Relaxed structures: WSi2

In WSi2, one Si atom in 18 was replaced by C or Cd. All runs used one cell of 27 atoms, in which the atoms and the lattice relaxed.

C substituting for Si in WSi2 (P6222), 1 in 18, relaxed in r2SCAN (VASP):
27
Lattice="0 -7.9459 0 6.8383 -3.9729 -0.0203 -2.2988 3.9729 6.5479" pbc="T T T"
Si 4.591 -9.207 0.013
W 2.252 -7.945 0.017
C 0 -6.964 0
W 0 -3.862 0
Si 2.291 -2.648 -0.005
Si 0 -1.252 0
W 1.115 -5.985 2.054
Si 5.729 -3.315 2.126
Si 5.689 -8.573 2.152
Si 3.434 -7.271 2.175
W 5.663 -5.936 2.183
Si 3.408 -4.647 2.179
Si 1.171 -3.324 2.169
W 3.438 -1.995 2.182
Si 1.117 -0.655 2.19
Si 1.131 -4.647 4.348
W 1.102 -1.995 4.346
Si 3.423 -0.655 4.338
W -1.123 2.01 4.345
Si -1.19 -3.315 4.402
Si 3.369 -3.324 4.358
Si -1.15 -0.627 4.376
Si 1.106 0.674 4.353
W 3.425 -5.985 4.474
Si 2.249 -2.648 6.532
Si -0.051 -1.261 6.515
W 2.287 0.001 6.51

C substituting for Si in WSi2 (P6222), 1 in 18, relaxed in PBEsol (Quantum ESPRESSO):
27
Lattice="0 -7.9281 0 6.8248 -3.964 -0.0247 -2.2985 3.964 6.5404" pbc="T T T"
Si 4.585 -9.195 0.015
W 2.243 -7.924 0.015
C 0 -6.915 0
W 0 -3.865 0
Si 2.287 -2.643 -0.007
Si 0 -1.253 0
W 1.107 -5.974 2.044
Si 5.718 -3.303 2.112
Si 5.677 -8.552 2.151
Si 3.423 -7.253 2.172
W 5.652 -5.924 2.176
Si 3.401 -4.638 2.173
Si 1.165 -3.319 2.165
W 3.427 -1.991 2.178
Si 1.112 -0.655 2.184
Si 1.126 -4.638 4.343
W 1.1 -1.991 4.338
Si 3.414 -0.655 4.332
Si 1.104 0.675 4.344
W -1.125 2.004 4.34
Si -1.192 -3.303 4.404
Si 3.361 -3.319 4.35
Si -1.15 -0.624 4.365
W 3.42 -5.974 4.471
Si 2.24 -2.643 6.523
Si -0.058 -1.267 6.501
W 2.283 0.004 6.501

Cd substituting for Si in WSi2 (P6222), 1 in 18, relaxed in r2SCAN (VASP):
27
Lattice="0 -8.0475 0 6.9821 -4.0238 0.0309 -2.2976 4.0238 6.566" pbc="T T T"
Cd 0 -6.726 0
Si 4.652 -6.727 0.024
Si 2.316 -5.343 0.031
W 4.566 -4.077 0.026
W 0 -3.929 0
Si 0 -1.346 0
Si 5.818 -8.725 2.198
Si 3.548 -7.416 2.211
W 5.84 -6.042 2.23
Si 3.441 -4.652 2.202
Si 1.203 -3.349 2.202
W 3.507 -2.006 2.209
Si 1.136 -0.636 2.175
W 1.201 -6.004 2.301
Si 5.825 -3.404 2.252
W 3.484 -6.004 4.296
Si -1.141 -3.404 4.345
Si 1.244 -4.652 4.395
Si 3.482 -3.349 4.395
W 1.178 -2.006 4.388
Si -1.134 -0.677 4.399
Si 3.548 -0.636 4.422
Si 1.137 0.632 4.386
W -1.155 2.006 4.367
Si 2.368 -5.343 6.566
W 0.118 -4.077 6.571
Si 0.033 1.32 6.573

Cd substituting for Si in WSi2 (P6222), 1 in 18, relaxed in PBEsol (Quantum ESPRESSO):
27
Lattice="0 -8.0296 0 6.9645 -4.0148 0.0306 -2.292 4.0148 6.5545" pbc="T T T"
Cd 0 -6.707 0
Si 4.641 -6.711 0.023
Si 2.306 -5.336 0.03
W 4.558 -4.066 0.025
W 0 -3.922 0
Si 0 -1.334 0
Si 5.804 -8.704 2.196
Si 3.536 -7.397 2.205
W 5.824 -6.029 2.225
Si 3.436 -4.645 2.196
Si 5.813 -3.393 2.243
Si 1.197 -3.342 2.198
W 3.497 -2.002 2.203
Si 1.137 -0.637 2.174
W 1.197 -5.993 2.294
W 3.475 -5.993 4.291
Si -1.14 -3.393 4.342
Si 1.237 -4.645 4.389
Si 3.475 -3.342 4.387
W 1.175 -2.002 4.382
Si -1.132 -0.675 4.39
Si 3.535 -0.637 4.411
Si 1.137 0.633 4.38
W -1.152 2.001 4.36
Si 2.367 -5.336 6.555
W 0.114 -4.066 6.56
Si 0.032 1.318 6.562
